Relaxed structures: Ta3NbC2N2

One point defect at a time was put into Ta3NbC2N2: N vacancy (next to 1 Nb and 3 Ta); Nb vacancy. The perfect cell has 32 atoms. Its lattice was held, and the atoms relaxed.

Ta3NbC2N2 (P3m1), relaxed in r2SCAN (VASP):
{"group": "P3m1", "cell": {"a": 3.26, "c": 11.772}, "sites": [["C", "1c", "2/3", "1/3", 0.1825], ["C", "1c", "2/3", "1/3", 0.6839], ["N", "1a", 0, 0, 0.4337], ["N", "1a", 0, 0, 0.9314], ["Nb", "1a", 0, 0, 0.2594], ["Ta", "1a", 0, 0, 0.7585], ["Ta", "1c", "2/3", "1/3", 0.0106], ["Ta", "1c", "2/3", "1/3", 0.51]]}

Ta3NbC2N2 (P3m1), relaxed in PBEsol (VASP):
{"group": "P3m1", "cell": {"a": 3.235, "c": 11.746}, "sites": [["C", "1b", "1/3", "2/3", 0.3167], ["C", "1b", "1/3", "2/3", 0.8175], ["N", "1a", 0, 0, 0.0684], ["N", "1a", 0, 0, 0.5667], ["Nb", "1a", 0, 0, 0.7399], ["Ta", "1a", 0, 0, 0.2408], ["Ta", "1b", "1/3", "2/3", 0.4905], ["Ta", "1b", "1/3", "2/3", 0.9894]]}

A neutral N vacancy (next to 1 Nb and 3 Ta) in Ta3NbC2N2 (P3m1), 32-atom cell, relaxed in r2SCAN (VASP):
{"group": "P3m1", "cell": {"a": 6.52, "c": 11.772}, "sites": [["C", "1b", "1/3", "2/3", 0.1781], ["C", "1b", "1/3", "2/3", 0.6834], ["C", "3d", 0.3433, 0.1716, 0.6794], ["C", "3d", 0.3544, 0.1772, 0.1896], ["N", "1a", 0, 0, 0.918], ["N", "3d", 0.5075, 0.0149, 0.9341], ["N", "3d", 0.5102, 0.0203, 0.4413], ["Nb", "1a", 0, 0, 0.2331], ["Nb", "3d", 0.0076, 0.5038, 0.267], ["Ta", "1a", 0, 0, 0.7408], ["Ta", "1b", "1/3", "2/3", 0.0079], ["Ta", "1b", "1/3", "2/3", 0.5094], ["Ta", "3d", 0.3018, 0.1509, 0.5052], ["Ta", "3d", 0.3106, 0.1553, 0.014], ["Ta", "3d", 0.5005, 0.001, 0.7614]]}

A neutral N vacancy (next to 1 Nb and 3 Ta) in Ta3NbC2N2 (P3m1), 32-atom cell, relaxed in PBEsol (VASP):
{"group": "P3m1", "cell": {"a": 6.47, "c": 11.746}, "sites": [["C", "1b", "1/3", "2/3", 0.1774], ["C", "1b", "1/3", "2/3", 0.6845], ["C", "3d", 0.3404, 0.1702, 0.6769], ["C", "3d", 0.3528, 0.1764, 0.1901], ["N", "1a", 0, 0, 0.9214], ["N", "3d", 0.5054, 0.0108, 0.934], ["N", "3d", 0.5097, 0.0193, 0.4415], ["Nb", "1a", 0, 0, 0.2368], ["Nb", "3d", 0.0081, 0.504, 0.2676], ["Ta", "1a", 0, 0, 0.7459], ["Ta", "1b", "1/3", "2/3", 0.0062], ["Ta", "1b", "1/3", "2/3", 0.51], ["Ta", "3d", 0.3015, 0.1508, 0.5027], ["Ta", "3d", 0.3189, 0.1594, 0.0141], ["Ta", "3d", 0.5018, 0.0036, 0.7613]]}

A neutral Nb vacancy in Ta3NbC2N2 (P3m1), 32-atom cell, relaxed in r2SCAN (VASP):
{"group": "P3m1", "cell": {"a": 6.52, "c": 11.772}, "sites": [["C", "1b", "1/3", "2/3", 0.1783], ["C", "1b", "1/3", "2/3", 0.6776], ["C", "3d", 0.3299, 0.1649, 0.687], ["C", "3d", 0.3436, 0.1718, 0.1813], ["N", "1a", 0, 0, 0.465], ["N", "1a", 0, 0, 0.9394], ["N", "3d", 0.5008, 0.0016, 0.9307], ["N", "3d", 0.5079, 0.0158, 0.4262], ["Nb", "3d", 0.5036, 0.0071, 0.2536], ["Ta", "1a", 0, 0, 0.7646], ["Ta", "1b", "1/3", "2/3", 0.0073], ["Ta", "1b", "1/3", "2/3", 0.5052], ["Ta", "3d", 0.0047, 0.5024, 0.7576], ["Ta", "3d", 0.3359, 0.168, 0.5124], ["Ta", "3d", 0.3378, 0.1689, 0.0119]]}

A neutral Nb vacancy in Ta3NbC2N2 (P3m1), 32-atom cell, relaxed in PBEsol (VASP):
{"group": "P3m1", "cell": {"a": 6.47, "c": 11.746}, "sites": [["C", "1b", "1/3", "2/3", 0.1804], ["C", "1b", "1/3", "2/3", 0.6754], ["C", "3d", 0.3298, 0.1649, 0.6863], ["C", "3d", 0.339, 0.1695, 0.1813], ["N", "1a", 0, 0, 0.4635], ["N", "1a", 0, 0, 0.9397], ["N", "3d", 0.0007, 0.5003, 0.9307], ["N", "3d", 0.5068, 0.0137, 0.4268], ["Nb", "3d", 0.5037, 0.0074, 0.2539], ["Ta", "1a", 0, 0, 0.7654], ["Ta", "1b", "1/3", "2/3", 0.009], ["Ta", "1b", "1/3", "2/3", 0.5026], ["Ta", "3d", 0.0058, 0.5029, 0.7584], ["Ta", "3d", 0.3375, 0.1687, 0.5122], ["Ta", "3d", 0.3384, 0.1692, 0.0117]]}
